Orthorhombic Hf4TaNb2C7 from first principles

Hf4TaNb2C7 was built from Hf4TaTi2C7 (Immm; itself made from HfC by substitution) by replacing Ti by Nb.

We optimised the atoms and lattice with plane-wave r2SCAN in our DFT code, keeping the symmetry. For comparison we relaxed it with PBEsol (our DFT code) and the machine-learned potential PET-MAD-S 1.6.

Computing times, on virtual CPUs of a shared Intel Xeon (Granite Rapids) server
Method | k-points | One run
r2SCAN (our DFT code) | 10×10×10 | 2.3 min on 8 CPUs
r2SCAN (VASP) | 10×10×10 | not given
PBEsol (our DFT code) | 10×10×10 | 2.7 min on 4 CPUs
r2SCAN+SOC (our DFT code) | 10×10×10 | 14 min on 8 CPUs
PET-MAD-S 1.6 | n/a | under 1 s on 1 CPU
One run is the wall time to compute the 14-atom cell from scratch, at fixed geometry with those k-points, plus any analysis of its bands, orbitals and charges, which differs between methods.

The formation energy's elemental references include diamond-cubic C. The density of states is a broadened average over interpolated bands, and can be 20% or more from the value at the Fermi level itself.

The crystal is orthorhombic (Immm). Its primitive cell in POSCAR format:
Hf4TaNb2C7
1.0
-3.2258 0 0
0 4.5625 0
-1.6129 2.2813 -11.3003
C Nb Hf Ta
7 2 4 1
Direct
0.3555 0.8555 0.289
0.9306 0.4306 0.1388
0.5 0 0
0.0694 0.5694 0.8612
0.6445 0.1445 0.711
0.2154 0.7154 0.5692
0.7846 0.2846 0.4308
0.2151 0.2151 0.5697
0.7849 0.7849 0.4303
0.356 0.356 0.288
0.9279 0.9279 0.1441
0.0721 0.0721 0.8559
0.644 0.644 0.712
0.5 0.5 0

At 0 K, PET-MAD-S 1.6 finds no imaginary vibration in a supercell of 56 atoms.

Property | Method and value
Formation energy (eV/atom) | r2SCAN gives −0.980, PBEsol gives −0.876, PET-MAD-S 1.6 gives −0.970
Volume per atom (Å³) | r2SCAN gives 11.88, PBEsol gives 11.64, PET-MAD-S 1.6 gives 11.84
Bulk modulus (GPa) | PET-MAD-S 1.6 gives 248
Density of states within 0.4 eV of E_F (states/eV per atom) | r2SCAN gives 0.25, PBEsol gives 0.27

It has no band gap in r2SCAN, and the states at the Fermi level are mainly C p, Nb d and Hf d.